Relaxed structures: Ga2BP3

Hydrostatic pressure was applied to Ga2BP3. The atoms and the lattice relaxed at each pressure.

Ga2BP3 (Imm2), at 5 GPa, relaxed in r2SCAN (our DFT code):
{"group": "Imm2", "cell": {"a": 3.549, "b": 10.741, "c": 5.142}, "sites": [["B", "2a", 0, 0, 0.0049], ["Ga", "4d", 0, 0.3373, 0.0016], ["P", "2b", 0, 0.5, 0.2982], ["P", "4d", 0, 0.1494, 0.2219]]}

Ga2BP3 (Imm2), at 5 GPa, relaxed in PBEsol (VASP):
{"group": "Imm2", "cell": {"a": 3.529, "b": 10.7, "c": 5.128}, "sites": [["B", "2a", 0, 0, 0.0037], ["Ga", "4d", 0, 0.3375, 0.0022], ["P", "2b", 0, 0.5, 0.3], ["P", "4d", 0, 0.149, 0.221]]}

Ga2BP3 (Imm2), at 10 GPa, relaxed in r2SCAN (our DFT code):
{"group": "Imm2", "cell": {"a": 3.5, "b": 10.616, "c": 5.085}, "sites": [["B", "2a", 0, 0, 0.0034], ["Ga", "4d", 0, 0.3373, 0.0025], ["P", "2b", 0, 0.5, 0.2986], ["P", "4d", 0, 0.1493, 0.2215]]}

Ga2BP3 (Imm2), at 10 GPa, relaxed in PBEsol (VASP):
{"group": "Imm2", "cell": {"a": 3.479, "b": 10.573, "c": 5.071}, "sites": [["B", "2a", 0, 0, 0.0022], ["Ga", "4d", 0, 0.3375, 0.0032], ["P", "2b", 0, 0.5, 0.3003], ["P", "4d", 0, 0.1489, 0.2206]]}

Ga2BP3 (Imm2), at 20 GPa, relaxed in r2SCAN (our DFT code):
{"group": "Imm2", "cell": {"a": 3.419, "b": 10.41, "c": 4.993}, "sites": [["B", "2a", 0, 0, 0.0012], ["Ga", "4d", 0, 0.3373, 0.004], ["P", "2b", 0, 0.5, 0.2992], ["P", "4d", 0, 0.149, 0.2208]]}

Ga2BP3 (Imm2), at 20 GPa, relaxed in PBEsol (VASP):
{"group": "Imm2", "cell": {"a": 3.398, "b": 10.365, "c": 4.979}, "sites": [["B", "2a", 0, 0, 0.0001], ["Ga", "4d", 0, 0.3375, 0.9953], ["P", "2b", 0, 0.5, 0.6991], ["P", "4d", 0, 0.1486, 0.7801]]}
